Monoclinic SbNb2PO10 from first principles

SbNb2PO10 was derived from TaNb2VO10 (Pm; itself made from Ta2O5 by substitution) by replacing Ta by Sb, then replacing V by P.

How was it computed?
The geometry is from r2SCAN (VASP, 520 eV cutoff) under symmetry constraints. Values from PBE (VASP) and the machine-learned potential PET-OMAD-S follow a separate relaxation.

Computing times, on virtual CPUs of a shared server
Method | k-points | One run
r2SCAN (VASP) | 9×9×3 | 3.3 min on 8 CPUs
PBE (VASP) | 9×9×3 | 5.5 min on 2 CPUs
PET-OMAD-S | n/a | under 1 s on 1 CPU
One run is the wall time to compute the 14-atom cell from scratch, at fixed geometry with those k-points, plus any analysis of its bands, orbitals and charges, which differs between methods.

An atom moved by 0.9 Å as the cell relaxed, so its bonds may not be those that it was built with. The cell's proportions changed by 42% as it relaxed. A machine-learned potential finds that this structure, once disturbed, distorts and gains at least 105 meV per atom. The formation energy's elemental references include orthorhombic P.

Where are the atoms?
The crystal is monoclinic (Pm). Its primitive cell in fractional coordinates:
a, b, c = 4.739, 3.43, 11.938 Å; α, β, γ = 90°, 92.8°, 90°
O 0.607 0.5 0.3804
O 0.7712 0.5 0.0976
O 0.1471 0 0.4309
O 0.4035 0 0.0705
O 0.8337 0 0.2244
O 0.4042 0.5 0.886
O 0.283 0.5 0.6084
O 0.8734 0 0.9738
O 0.7433 0 0.5589
O 0.0668 0 0.7661
P 0.7355 0 0.0962
Nb 0.7773 0 0.3825
Nb 0.1141 0 0.6083
Sb 0.2398 0 0.9159

What does the calculation predict?
Method | Band gap (eV) | Formation energy (eV/atom) | Volume per atom (Å³) | Harmonic-mean electron mass (m_e)
r2SCAN | 0.87 | −2.171 | 13.85 | 0.754
PBE | 0.34 | −1.981 | 14.73 | 0.795
PET-OMAD-S | n/a | n/a | 13.85 | n/a

In r2SCAN the gap is indirect; the valence edge is mainly O p; the conduction edge is mainly O p and Sb s.

What is known of its stability?
At 0 K, PET-OMAD-S finds it unstable, with imaginary vibration at the zone centre (down to 223i cm⁻¹).